Orthorhombic MgZrN2 from first principles

This crystal was modelled from SnGeN2 (Ima2) by replacing Ge by Zr, then replacing Sn by Mg.

The geometry is from PBEsol (VASP, 520 eV cutoff) under symmetry constraints. Single-point runs followed with the hybrid HSE06@PBE (GPAW). Values from the machine-learned potential PET-MAD-S 1.6 follow a separate relaxation.

Computing times, on virtual CPUs of a shared server
Method | k-points | One run
PBEsol (VASP) | 6×6×6 | not given
HSE06@PBE (GPAW) | 4×4×4 | 11 min on 4 CPUs
PET-MAD-S 1.6 | n/a | under 1 s on 1 CPU
One run is the wall time to compute the 8-atom cell from scratch, at fixed geometry with those k-points, plus any analysis of its bands, orbitals and charges, which differs between methods.

A machine-learned potential finds that this structure, once disturbed, distorts and gains at least 168 meV per atom. The HSE06@PBE k-mesh misses a band edge, which was reached by a step of 0.09 eV along the PBEsol bands.

data_MgZrN2
_symmetry_space_group_name_H-M 'Ima2'
_symmetry_Int_Tables_number 46
_cell_length_a 5.884
_cell_length_b 8.159
_cell_length_c 5.752
_cell_angle_alpha 90
_cell_angle_beta 90
_cell_angle_gamma 90
loop_
_atom_site_label
_atom_site_fract_x
_atom_site_fract_y
_atom_site_fract_z
N1 0.75 0.1366 0.1026
N2 0 0 0.5759
Zr1 0.25 0.6329 0.2448
Mg1 0.25 0.0497 0.3267

Mg has 3 N at 1.99 to 2.09 Å; Zr has 4 N at 2.05 to 2.07 Å.

At 0 K, PET-MAD-S 1.6 finds it unstable, with imaginary vibration at the zone centre (down to 177i cm⁻¹).

Method | Band gap (eV) | Formation energy (eV/atom) | Volume per atom (Å³) | Harmonic-mean electron mass (m_e)
PBEsol | 0.33 | −0.976 | 17.26 | 0.487
HSE06@PBE | 1.18 | n/a | n/a | n/a
PET-MAD-S 1.6 | n/a | −1.088 | 17.52 | n/a

In PBEsol the gap is nearly direct; the valence edge is mainly N p.

A sample of this composition has been made, with a cell that fits Fm-3m (Todd et al., 2021).